Relaxed structures: Mg3Au2In

In Mg3Au2In, every Au atom was replaced by Cu, Ag or Pt. Each began in the structure of Mg3Au2In, and the atoms and the lattice relaxed within its symmetry.

Mg3Au2In (P4/mmm), relaxed in r2SCAN (our DFT code):
{"group": "P4/mmm", "cell": {"a": 3.321, "c": 10.412}, "sites": [["Au", "2h", 0.5, 0.5, 0.1554], ["In", "1d", 0.5, 0.5, 0.5], ["Mg", "1a", 0, 0, 0], ["Mg", "2g", 0, 0, 0.3032]]}

Mg3Au2In (P4/mmm), relaxed in PBEsol (VASP):
{"group": "P4/mmm", "cell": {"a": 3.307, "c": 10.361}, "sites": [["Au", "2h", 0.5, 0.5, 0.155], ["In", "1d", 0.5, 0.5, 0.5], ["Mg", "1a", 0, 0, 0], ["Mg", "2g", 0, 0, 0.3033]]}

Mg3Au2In (P4/mmm), relaxed in SG4 (VASP):
{"group": "P4/mmm", "cell": {"a": 3.305, "c": 10.352}, "sites": [["Au", "2h", 0.5, 0.5, 0.1548], ["In", "1d", 0.5, 0.5, 0.5], ["Mg", "1a", 0, 0, 0], ["Mg", "2g", 0, 0, 0.3036]]}

Mg3Au2In (P4/mmm), relaxed in LDA (our DFT code):
{"group": "P4/mmm", "cell": {"a": 3.269, "c": 10.237}, "sites": [["Au", "2h", 0.5, 0.5, 0.1553], ["In", "1d", 0.5, 0.5, 0.5], ["Mg", "1a", 0, 0, 0], ["Mg", "2g", 0, 0, 0.3037]]}

Mg3Au2In (P4/mmm), relaxed in r2SCAN+SOC (our DFT code):
{"group": "P4/mmm", "cell": {"a": 3.315, "c": 10.385}, "sites": [["Au", "2h", 0.5, 0.5, 0.1552], ["In", "1d", 0.5, 0.5, 0.5], ["Mg", "1a", 0, 0, 0], ["Mg", "2g", 0, 0, 0.3026]]}

Mg3Au2In (P4/mmm), relaxed in HSE06 (our DFT code):
{"group": "P4/mmm", "cell": {"a": 3.406, "c": 10.01}, "sites": [["Au", "2h", 0.5, 0.5, 0.1582], ["In", "1d", 0.5, 0.5, 0.5], ["Mg", "1a", 0, 0, 0], ["Mg", "2g", 0, 0, 0.3068]]}

Mg3Cu2In (P4/mmm), relaxed in r2SCAN (our DFT code):
{"group": "P4/mmm", "cell": {"a": 3.122, "c": 10.874}, "sites": [["Cu", "2h", 0.5, 0.5, 0.1398], ["In", "1d", 0.5, 0.5, 0.5], ["Mg", "1a", 0, 0, 0], ["Mg", "2g", 0, 0, 0.2876]]}

Mg3Cu2In (P4/mmm), relaxed in PBEsol (VASP):
{"group": "P4/mmm", "cell": {"a": 3.11, "c": 10.859}, "sites": [["Cu", "2h", 0.5, 0.5, 0.1408], ["In", "1d", 0.5, 0.5, 0.5], ["Mg", "1a", 0, 0, 0], ["Mg", "2g", 0, 0, 0.2882]]}

Mg3Cu2In (P4/mmm), relaxed in SG4 (VASP):
{"group": "P4/mmm", "cell": {"a": 3.113, "c": 10.845}, "sites": [["Cu", "2h", 0.5, 0.5, 0.1409], ["In", "1d", 0.5, 0.5, 0.5], ["Mg", "1a", 0, 0, 0], ["Mg", "2g", 0, 0, 0.2891]]}

Mg3Cu2In (P4/mmm), relaxed in r2SCAN+SOC (our DFT code):
{"group": "P4/mmm", "cell": {"a": 3.123, "c": 10.863}, "sites": [["Cu", "2h", 0.5, 0.5, 0.1399], ["In", "1d", 0.5, 0.5, 0.5], ["Mg", "1a", 0, 0, 0], ["Mg", "2g", 0, 0, 0.2879]]}

Mg3Cu2In (P4/mmm), relaxed in HSE06 (our DFT code):
{"group": "P4/mmm", "cell": {"a": 3.148, "c": 11.008}, "sites": [["Cu", "2h", 0.5, 0.5, 0.1393], ["In", "1d", 0.5, 0.5, 0.5], ["Mg", "1a", 0, 0, 0], ["Mg", "2g", 0, 0, 0.2868]]}

Mg3Ag2In (P4/mmm), relaxed in PBEsol (VASP):
{"group": "P4/mmm", "cell": {"a": 3.289, "c": 10.64}, "sites": [["Ag", "2h", 0.5, 0.5, 0.1533], ["In", "1d", 0.5, 0.5, 0.5], ["Mg", "1a", 0, 0, 0], ["Mg", "2g", 0, 0, 0.3081]]}

Mg3Ag2In (P4/mmm), relaxed in SG4 (VASP):
{"group": "P4/mmm", "cell": {"a": 3.29, "c": 10.645}, "sites": [["Ag", "2h", 0.5, 0.5, 0.1534], ["In", "1d", 0.5, 0.5, 0.5], ["Mg", "1a", 0, 0, 0], ["Mg", "2g", 0, 0, 0.3085]]}

Mg3Ag2In (P4/mmm), relaxed in r2SCAN+SOC (our DFT code):
{"group": "P4/mmm", "cell": {"a": 3.309, "c": 10.674}, "sites": [["Ag", "2h", 0.5, 0.5, 0.1537], ["In", "1d", 0.5, 0.5, 0.5], ["Mg", "1a", 0, 0, 0], ["Mg", "2g", 0, 0, 0.309]]}

Mg3Ag2In (P4/mmm), relaxed in HSE06 (our DFT code) (doubtful: it relaxed to a cell whose proportions differ from the given one's by over 8%):
{"group": "P4/mmm", "cell": {"a": 3.442, "c": 10.066}, "sites": [["Ag", "2h", 0.5, 0.5, 0.1574], ["In", "1d", 0.5, 0.5, 0.5], ["Mg", "1a", 0, 0, 0], ["Mg", "2g", 0, 0, 0.3139]]}

Mg3Pt2In (P4/mmm), relaxed in PBEsol (VASP):
{"group": "P4/mmm", "cell": {"a": 3.001, "c": 11.688}, "sites": [["In", "1d", 0.5, 0.5, 0.5], ["Mg", "1a", 0, 0, 0], ["Mg", "2g", 0, 0, 0.2916], ["Pt", "2h", 0.5, 0.5, 0.1484]]}

Mg3Pt2In (P4/mmm), relaxed in SG4 (VASP):
{"group": "P4/mmm", "cell": {"a": 2.997, "c": 11.694}, "sites": [["In", "1d", 0.5, 0.5, 0.5], ["Mg", "1a", 0, 0, 0], ["Mg", "2g", 0, 0, 0.292], ["Pt", "2h", 0.5, 0.5, 0.1483]]}

Mg3Pt2In (P4/mmm), relaxed in LDA (our DFT code):
{"group": "P4/mmm", "cell": {"a": 2.969, "c": 11.564}, "sites": [["In", "1d", 0.5, 0.5, 0.5], ["Mg", "1a", 0, 0, 0], ["Mg", "2g", 0, 0, 0.2923], ["Pt", "2h", 0.5, 0.5, 0.1487]]}

Mg3Pt2In (P4/mmm), relaxed in r2SCAN+SOC (our DFT code):
{"group": "P4/mmm", "cell": {"a": 3.016, "c": 11.681}, "sites": [["In", "1d", 0.5, 0.5, 0.5], ["Mg", "1a", 0, 0, 0], ["Mg", "2g", 0, 0, 0.29], ["Pt", "2h", 0.5, 0.5, 0.1478]]}

Mg3Pt2In (P4/mmm), relaxed in HSE06 (our DFT code):
{"group": "P4/mmm", "cell": {"a": 3.037, "c": 11.499}, "sites": [["In", "1d", 0.5, 0.5, 0.5], ["Mg", "1a", 0, 0, 0], ["Mg", "2g", 0, 0, 0.295], ["Pt", "2h", 0.5, 0.5, 0.1498]]}

Mg3Cu2In (P4/mmm), held on the lattice of Mg3Au2In, relaxed in r2SCAN (our DFT code):
{"group": "P4/mmm", "cell": {"a": 3.321, "c": 10.413}, "sites": [["Cu", "2h", 0.5, 0.5, 0.1403], ["In", "1d", 0.5, 0.5, 0.5], ["Mg", "1a", 0, 0, 0], ["Mg", "2g", 0, 0, 0.292]]}

Mg3Cu2In (P4/mmm), held on the lattice of Mg3Au2In, relaxed in PBEsol (VASP):
{"group": "P4/mmm", "cell": {"a": 3.307, "c": 10.361}, "sites": [["Cu", "2h", 0.5, 0.5, 0.1401], ["In", "1d", 0.5, 0.5, 0.5], ["Mg", "1a", 0, 0, 0], ["Mg", "2g", 0, 0, 0.2917]]}

Mg3Cu2In (P4/mmm), held on the lattice of Mg3Au2In, relaxed in SG4 (VASP):
{"group": "P4/mmm", "cell": {"a": 3.305, "c": 10.352}, "sites": [["Cu", "2h", 0.5, 0.5, 0.1408], ["In", "1d", 0.5, 0.5, 0.5], ["Mg", "1a", 0, 0, 0], ["Mg", "2g", 0, 0, 0.2926]]}

Mg3Cu2In (P4/mmm), held on the lattice of Mg3Au2In, relaxed in r2SCAN+SOC (our DFT code):
{"group": "P4/mmm", "cell": {"a": 3.315, "c": 10.384}, "sites": [["Cu", "2h", 0.5, 0.5, 0.1407], ["In", "1d", 0.5, 0.5, 0.5], ["Mg", "1a", 0, 0, 0], ["Mg", "2g", 0, 0, 0.2926]]}

Mg3Cu2In (P4/mmm), held on the lattice of Mg3Au2In, relaxed in HSE06 (our DFT code):
{"group": "P4/mmm", "cell": {"a": 3.406, "c": 10.009}, "sites": [["Cu", "2h", 0.5, 0.5, 0.1461], ["In", "1d", 0.5, 0.5, 0.5], ["Mg", "1a", 0, 0, 0], ["Mg", "2g", 0, 0, 0.2998]]}
